Crystal record: Hf4RuRh (P4/mmm)

This crystal was modelled from Zr4RuRh (P4/mmm) by replacing Zr by Hf.

How was it computed?
The geometry is from r2SCAN (VASP, 450 eV cutoff) under symmetry constraints. Single-point runs followed with the hybrid HSE06 (VASP) and LDA+SOC (GPAW). Values from PBEsol (VASP) follow a separate relaxation.

Computing times, on virtual CPUs of a shared Intel Xeon server
Method | k-points | One run
r2SCAN (VASP) | 11×11×4 | not given
r2SCAN (GPAW) | 11×11×4 | 2.1 min on 8 CPUs
PBEsol (VASP) | 11×11×4 | not given
LDA+SOC (GPAW) | 11×11×4 | 2.1 min on 6 CPUs
SCAN (GPAW) | 11×11×4 | 5.8 min on 6 CPUs
MS-B86bl (VASP) | 11×11×4 | not given
HSE06 (VASP) | 10×10×4 | not given
PBEsol+DMFT (w2dynamics) | 14×14×4 | not given
One run is the wall time to compute the 6-atom cell from scratch, at fixed geometry with those k-points, plus any analysis of its bands, orbitals and charges, which differs between methods. HSE06 (VASP) takes its exact exchange from every second k-point along each axis. DMFT's k-points and times are for primitive cells, which can have fewer atoms, and one run covers its bands and all the iterations of its loop.

HSE06 tends to make a metal's bands too wide and its moments too large, so a GGA is often nearer to measurement. The density of states is a broadened average over interpolated bands, and can be 20% or more from the value at the Fermi level itself.

Where are the atoms?
{"space_group": "P4/mmm (No. 123)", "abc_angstrom": [3.242, 3.242, 10.491], "angles": [90, 90, 90], "sites": [["Hf", "2g", 0, 0, 0.3444], ["Hf", "2h", 0.5, 0.5, 0.1528], ["Ru", "1a", 0, 0, 0], ["Rh", "1d", 0.5, 0.5, 0.5]]}

What does the calculation predict?
Method | Formation energy (eV/atom) | Volume per atom (Å³) | Density of states at E_F (states/eV per atom)
r2SCAN | −0.598 | 18.38 | 0.69
HSE06 | n/a | n/a | 0.49
PBEsol | −0.549 | 17.95 | 0.74
LDA+SOC | n/a | n/a | 0.78

It has no band gap in r2SCAN. It has none in HSE06 either. Dynamical mean-field theory (PBEsol+DMFT in w2dynamics; U = 4.5 eV and J = 0.67 eV on Rh d; U = 4.7 eV and J = 0.62 eV on Ru d) describes the paramagnet at 600 K. Such results depend on U and J. The paramagnet is a Fermi liquid. It has a mass enhancement of 1.0 and no large unscreened d moment.

What is known of its stability?
At 0 K, the machine-learned potential PET-OMat-S finds no imaginary vibration in a supercell of 24 atoms.